Relaxed structures: V6Cr5In

In V6Cr5In, a fraction x of the Cr atoms was replaced by Mo. Every composition used one cell of 12 atoms with 5 of these sites, and the atoms and the lattice relaxed.

V6Cr5In (Immm), relaxed in r2SCAN+rVV10:
{"group": "Immm", "cell": {"a": 4.179, "b": 5.946, "c": 12.419}, "sites": [["Cr", "2b", 0, 0.5, 0.5], ["Cr", "4i", 0, 0, 0.1687], ["Cr", "4j", 0, 0.5, 0.1636], ["In", "2c", 0, 0, 0.5], ["V", "4g", 0, 0.2221, 0], ["V", "8l", 0, 0.2613, 0.3248]]}

V6Cr5In (Immm), relaxed in HSE06:
{"group": "Immm", "cell": {"a": 4.253, "b": 5.943, "c": 12.171}, "sites": [["Cr", "2b", 0, 0.5, 0.5], ["Cr", "4i", 0, 0, 0.1692], ["Cr", "4j", 0, 0.5, 0.1642], ["In", "2c", 0, 0, 0.5], ["V", "4g", 0, 0.2167, 0], ["V", "8l", 0, 0.2655, 0.3217]]}

V6Cr4MoIn (Immm), relaxed in PBEsol:
{"group": "Immm", "cell": {"a": 4.263, "b": 5.93, "c": 12.405}, "sites": [["Cr", "4i", 0, 0, 0.171], ["Cr", "4j", 0, 0.5, 0.1654], ["In", "2c", 0, 0, 0.5], ["Mo", "2b", 0, 0.5, 0.5], ["V", "4g", 0, 0.2293, 0], ["V", "8l", 0, 0.2576, 0.3218]]}

V6Cr4MoIn (Immm), relaxed in r2SCAN+rVV10:
{"group": "Immm", "cell": {"a": 4.285, "b": 5.956, "c": 12.447}, "sites": [["Cr", "4i", 0, 0, 0.171], ["Cr", "4j", 0, 0.5, 0.1649], ["In", "2c", 0, 0, 0.5], ["Mo", "2b", 0, 0.5, 0.5], ["V", "4g", 0, 0.2289, 0], ["V", "8l", 0, 0.2576, 0.3215]]}

V6Cr4MoIn (Immm), relaxed in HSE06:
{"group": "Immm", "cell": {"a": 4.367, "b": 5.927, "c": 12.265}, "sites": [["Cr", "4i", 0, 0, 0.1701], ["Cr", "4j", 0, 0.5, 0.1655], ["In", "2c", 0, 0, 0.5], ["Mo", "2b", 0, 0.5, 0.5], ["V", "4g", 0, 0.2221, 0], ["V", "8l", 0, 0.2619, 0.3176]]}

V6Cr2Mo3In (Immm), relaxed in PBEsol:
{"group": "Immm", "cell": {"a": 4.27, "b": 6.074, "c": 12.698}, "sites": [["Cr", "4i", 0, 0, 0.169], ["In", "2c", 0, 0, 0.5], ["Mo", "2b", 0, 0.5, 0.5], ["Mo", "4j", 0, 0.5, 0.1624], ["V", "4g", 0, 0.2212, 0], ["V", "8l", 0, 0.2606, 0.3248]]}

V6Cr2Mo3In (Immm), relaxed in r2SCAN+rVV10:
{"group": "Immm", "cell": {"a": 4.292, "b": 6.095, "c": 12.754}, "sites": [["Cr", "4i", 0, 0, 0.1691], ["In", "2c", 0, 0, 0.5], ["Mo", "2b", 0, 0.5, 0.5], ["Mo", "4j", 0, 0.5, 0.1621], ["V", "4g", 0, 0.221, 0], ["V", "8l", 0, 0.2606, 0.3247]]}

V6Cr2Mo3In (Immm), relaxed in HSE06:
{"group": "Immm", "cell": {"a": 4.302, "b": 6.079, "c": 12.679}, "sites": [["Cr", "4i", 0, 0, 0.1696], ["In", "2c", 0, 0, 0.5], ["Mo", "2b", 0, 0.5, 0.5], ["Mo", "4j", 0, 0.5, 0.1617], ["V", "4g", 0, 0.2175, 0], ["V", "8l", 0, 0.2618, 0.3234]]}

V6CrMo4In (Imm2), relaxed in PBEsol:
{"group": "Imm2", "cell": {"a": 4.297, "b": 6.12, "c": 12.835}, "sites": [["Cr", "2a", 0, 0, 0.8316], ["In", "2a", 0, 0, 0.5008], ["Mo", "2a", 0, 0, 0.1689], ["Mo", "2b", 0, 0.5, 0.1629], ["Mo", "2b", 0, 0.5, 0.4978], ["Mo", "2b", 0, 0.5, 0.8388], ["V", "4d", 0, 0.2244, 0.9964], ["V", "4d", 0, 0.2558, 0.6756], ["V", "4d", 0, 0.2629, 0.3276]]}

V6CrMo4In (Imm2), relaxed in r2SCAN+rVV10:
{"group": "Imm2", "cell": {"a": 4.315, "b": 6.141, "c": 12.907}, "sites": [["Cr", "2a", 0, 0, 0.8315], ["In", "2a", 0, 0, 0.5007], ["Mo", "2a", 0, 0, 0.169], ["Mo", "2b", 0, 0.5, 0.1625], ["Mo", "2b", 0, 0.5, 0.4979], ["Mo", "2b", 0, 0.5, 0.8391], ["V", "4d", 0, 0.2246, 0.9963], ["V", "4d", 0, 0.2555, 0.6756], ["V", "4d", 0, 0.2628, 0.3278]]}

V6CrMo4In (Imm2), relaxed in HSE06:
{"group": "Imm2", "cell": {"a": 4.301, "b": 6.124, "c": 12.903}, "sites": [["Cr", "2a", 0, 0, 0.8317], ["In", "2a", 0, 0, 0.5007], ["Mo", "2a", 0, 0, 0.1691], ["Mo", "2b", 0, 0.5, 0.162], ["Mo", "2b", 0, 0.5, 0.498], ["Mo", "2b", 0, 0.5, 0.8392], ["V", "4d", 0, 0.2239, 0.9955], ["V", "4d", 0, 0.2549, 0.676], ["V", "4d", 0, 0.2635, 0.3281]]}

V6Mo5In (Immm), relaxed in PBEsol:
{"group": "Immm", "cell": {"a": 4.322, "b": 6.162, "c": 12.97}, "sites": [["In", "2c", 0, 0, 0.5], ["Mo", "2b", 0, 0.5, 0.5], ["Mo", "4i", 0, 0, 0.1687], ["Mo", "4j", 0, 0.5, 0.1615], ["V", "4g", 0, 0.228, 0], ["V", "8l", 0, 0.2586, 0.3274]]}

V6Mo5In (Immm), relaxed in r2SCAN+rVV10:
{"group": "Immm", "cell": {"a": 4.338, "b": 6.183, "c": 13.054}, "sites": [["In", "2c", 0, 0, 0.5], ["Mo", "2b", 0, 0.5, 0.5], ["Mo", "4i", 0, 0, 0.1688], ["Mo", "4j", 0, 0.5, 0.1611], ["V", "4g", 0, 0.2284, 0], ["V", "8l", 0, 0.2582, 0.3277]]}

V6Mo5In (Immm), relaxed in HSE06:
{"group": "Immm", "cell": {"a": 4.312, "b": 6.163, "c": 13.09}, "sites": [["In", "2c", 0, 0, 0.5], ["Mo", "2b", 0, 0.5, 0.5], ["Mo", "4i", 0, 0, 0.1688], ["Mo", "4j", 0, 0.5, 0.1608], ["V", "4g", 0, 0.2289, 0], ["V", "8l", 0, 0.2576, 0.3283]]}
